Orthorhombic ZnSnO2 from first principles

This crystal was built from CdSnO2 (Pmn21; itself made from SnO by substitution) by replacing Cd by Zn.

Method
We optimised the atoms and lattice with plane-wave r2SCAN in VASP, keeping the symmetry. We then ran the hybrid HSE06@PBE (GPAW) on the result. For comparison we relaxed it with PBEsol (VASP) and the machine-learned potential SevenNet-0.

Computing times, on virtual CPUs of a shared Intel Xeon server
Method | k-points | One run
r2SCAN (VASP) | 8×2×8 | not given
r2SCAN (GPAW) | 8×2×8 | 6.5 min on 8 CPUs
PBEsol (VASP) | 8×2×8 | not given
revTPSS (VASP) | 8×2×8 | not given
HSE06@PBE (GPAW) | 4×1×4 | 2.4 min on 2 CPUs
SevenNet-0 | n/a | under 1 s on 1 CPU
One run is the wall time to compute the 8-atom cell from scratch, at fixed geometry with those k-points, plus any analysis of its bands, orbitals and charges, which differs between methods.

A machine-learned potential finds that this structure, once disturbed, distorts and gains at least 136 meV per atom. A review of the runs doubts the band gap from HSE06@PBE (GPAW), as the k-points may have missed a band edge, or a crossing of bands.

Structure
The crystal is orthorhombic (Pmmn). Its primitive cell in extended XYZ format, in Å:
8
Lattice="0 0 3.0903 11.8264 0 0 0 3.1134 0" pbc="T T T"
O 4.851 1.168 0
O 0.726 1.168 1.545
O 11.101 2.724 0
O 6.975 2.724 1.545
Zn 4.913 2.724 1.545
Zn 6.913 1.168 0
Sn 1.484 2.724 0
Sn 10.343 1.168 1.545

Zn has 5 O at 2.06 to 2.19 Å; Sn has 5 O at 2.21 to 2.32 Å.

Stability
At 0 K, PBEsol finds it unstable against strain.

Properties
Band gap (eV): r2SCAN gives 1.09, HSE06@PBE gives 1.70, PBEsol gives 0.43
Formation energy (eV/atom): r2SCAN gives −1.182, PBEsol gives −1.120, SevenNet-0 gives −1.088
Volume per atom (Å³): r2SCAN gives 14.22, PBEsol gives 13.61, SevenNet-0 gives 14.80
Harmonic-mean electron mass (m_e): r2SCAN gives 0.197, PBEsol gives 0.130
Highest TO phonon at Γ (cm⁻¹): PBEsol gives 500, SevenNet-0 gives 447

In r2SCAN the gap is indirect; the conduction edge is mainly Zn s and O s.